Relaxed structures: NbPt5Pd2

One point defect at a time was put into NbPt5Pd2: Pt-on-Nb antisite; Nb-on-Pd antisite; Pt vacancy (next to 4 Nb and 8 Pt). The perfect cell has 32 atoms. Its lattice was held, and the atoms relaxed.

A neutral Pt-on-Nb antisite in NbPt5Pd2 (I4/mmm), 32-atom cell, relaxed in r2SCAN:
{"group": "C2/m", "cell": {"a": 11.226, "b": 11.226, "c": 8.313, "beta": 109.73}, "sites": [["Nb", "2b", 0, 0.5, 0], ["Nb", "4e", 0.25, 0.25, 0], ["Pd", "4i", 0.1264, 0, 0.505], ["Pd", "4i", 0.1266, 0.5, 0.5071], ["Pd", "8j", 0.124, 0.2502, 0.4962], ["Pt", "2a", 0, 0, 0], ["Pt", "4g", 0, 0.2538, 0], ["Pt", "4i", 0.2462, 0.5, 0.0003], ["Pt", "8j", 0.064, 0.3748, 0.7556], ["Pt", "8j", 0.0646, 0.1265, 0.7546], ["Pt", "8j", 0.186, 0.3748, 0.2456], ["Pt", "8j", 0.1873, 0.1265, 0.2442]]}

A neutral Pt-on-Nb antisite in NbPt5Pd2 (I4/mmm), 32-atom cell, relaxed in PBEsol:
{"group": "C2/m", "cell": {"a": 11.144, "b": 11.144, "c": 8.271, "beta": 109.68}, "sites": [["Nb", "2b", 0, 0.5, 0], ["Nb", "4e", 0.25, 0.25, 0], ["Pd", "4i", 0.1263, 0.5, 0.5063], ["Pd", "4i", 0.1264, 0, 0.5046], ["Pd", "8j", 0.1242, 0.2503, 0.4967], ["Pt", "2a", 0, 0, 0], ["Pt", "4g", 0, 0.2535, 0], ["Pt", "4i", 0.2465, 0.5, 0.0002], ["Pt", "8j", 0.0638, 0.3748, 0.7548], ["Pt", "8j", 0.0641, 0.1263, 0.7535], ["Pt", "8j", 0.1863, 0.3748, 0.2463], ["Pt", "8j", 0.1874, 0.1263, 0.2454]]}

A neutral Nb-on-Pd antisite in NbPt5Pd2 (I4/mmm), 32-atom cell, relaxed in r2SCAN:
32
Lattice="7.9377 0 0 0 -7.9377 0 1.9844 1.9844 -7.8247" pbc="T T T"
Pt 3.971 -3.97 -7.794
Pt 7.936 -3.97 -7.806
Nb 1.987 -1.982 -7.801
Pt 7.937 0.002 -7.794
Pt 3.986 -5.953 -5.906
Pt 7.923 -5.947 -5.9
Pt 1.977 -3.982 -5.914
Pt 5.96 -3.984 -5.9
Pt 3.982 -1.984 -5.918
Pt 7.924 -1.992 -5.914
Pt 1.985 0.013 -5.918
Pt 5.954 0.017 -5.906
Pd 3.991 -3.99 -3.97
Pd 7.916 -3.991 -3.96
Pd 3.99 0.021 -3.963
Pd 7.917 0.022 -3.97
Pd 1.987 -5.955 -3.861
Pd 1.985 -1.984 -3.859
Pd 5.952 -1.982 -3.861
Nb 5.95 -5.957 -3.848
Pt 3.982 -5.951 -1.928
Pt 7.926 -5.948 -1.931
Pt 1.978 -3.98 -1.904
Pt 5.959 -3.98 -1.931
Pt 3.978 -1.987 -1.901
Pt 7.927 -1.991 -1.904
Pt 1.982 0.009 -1.901
Pt 5.956 0.013 -1.928
Nb 3.965 -3.964 -0.048
Pt 1.986 -1.983 -0.007
Nb 3.965 -0.004 -0.002
Nb 7.943 -0.004 -0.048

A neutral Nb-on-Pd antisite in NbPt5Pd2 (I4/mmm), 32-atom cell, relaxed in PBEsol:
32
Lattice="7.8798 0 0 0 -7.8798 0 1.97 1.97 -7.7874" pbc="T T T"
Pt 3.941 -3.94 -7.758
Pt 7.88 -3.94 -7.769
Nb 1.972 -1.968 -7.769
Pt 7.88 0.001 -7.758
Pt 3.954 -5.91 -5.873
Pt 7.867 -5.904 -5.867
Pt 5.916 -3.953 -5.867
Pt 1.964 -3.95 -5.877
Pt 3.95 -1.969 -5.881
Pt 7.87 -1.976 -5.877
Pt 1.97 0.01 -5.881
Pt 5.91 0.014 -5.873
Pd 3.959 -3.957 -3.947
Pd 7.861 -3.958 -3.939
Pd 3.957 0.017 -3.941
Pd 7.862 0.019 -3.947
Pd 1.972 -5.911 -3.847
Nb 5.907 -5.913 -3.837
Pd 1.97 -1.969 -3.844
Pd 5.908 -1.967 -3.847
Pt 3.952 -5.908 -1.922
Pt 7.87 -5.905 -1.926
Pt 1.965 -3.95 -1.904
Pt 5.914 -3.95 -1.926
Pt 3.949 -1.972 -1.9
Pt 7.87 -1.975 -1.904
Pt 1.968 0.009 -1.9
Pt 5.912 0.012 -1.922
Nb 3.937 -3.936 -0.041
Pt 1.97 -1.97 -0.008
Nb 3.937 -0.003 -0.003
Nb 7.884 -0.003 -0.041

A neutral Pt vacancy (next to 4 Nb and 8 Pt) in NbPt5Pd2 (I4/mmm), 32-atom cell, relaxed in r2SCAN:
{"group": "C2/m", "cell": {"a": 11.226, "b": 11.226, "c": 8.313, "beta": 109.73}, "sites": [["Nb", "4g", 0, 0.2442, 0], ["Nb", "4i", 0.2438, 0, 0.9989], ["Pd", "4i", 0.1233, 0, 0.4927], ["Pd", "4i", 0.1233, 0.5, 0.4935], ["Pd", "8j", 0.1262, 0.25, 0.5047], ["Pt", "2b", 0, 0.5, 0], ["Pt", "4e", 0.25, 0.25, 0], ["Pt", "8j", 0.0621, 0.1218, 0.762], ["Pt", "8j", 0.0651, 0.3744, 0.7575], ["Pt", "8j", 0.1808, 0.1216, 0.2371], ["Pt", "8j", 0.1865, 0.3743, 0.2431]]}

A neutral Pt vacancy (next to 4 Nb and 8 Pt) in NbPt5Pd2 (I4/mmm), 32-atom cell, relaxed in PBEsol:
{"group": "C2/m", "cell": {"a": 11.144, "b": 11.144, "c": 8.271, "beta": 109.68}, "sites": [["Nb", "4g", 0, 0.2439, 0], ["Nb", "4i", 0.2436, 0, 0.9991], ["Pd", "4i", 0.1235, 0, 0.4937], ["Pd", "4i", 0.1235, 0.5, 0.4941], ["Pd", "8j", 0.1261, 0.2501, 0.5043], ["Pt", "2b", 0, 0.5, 0], ["Pt", "4e", 0.25, 0.25, 0], ["Pt", "8j", 0.0619, 0.1221, 0.7601], ["Pt", "8j", 0.0648, 0.3744, 0.7566], ["Pt", "8j", 0.1816, 0.1219, 0.2391], ["Pt", "8j", 0.1866, 0.3743, 0.2439]]}
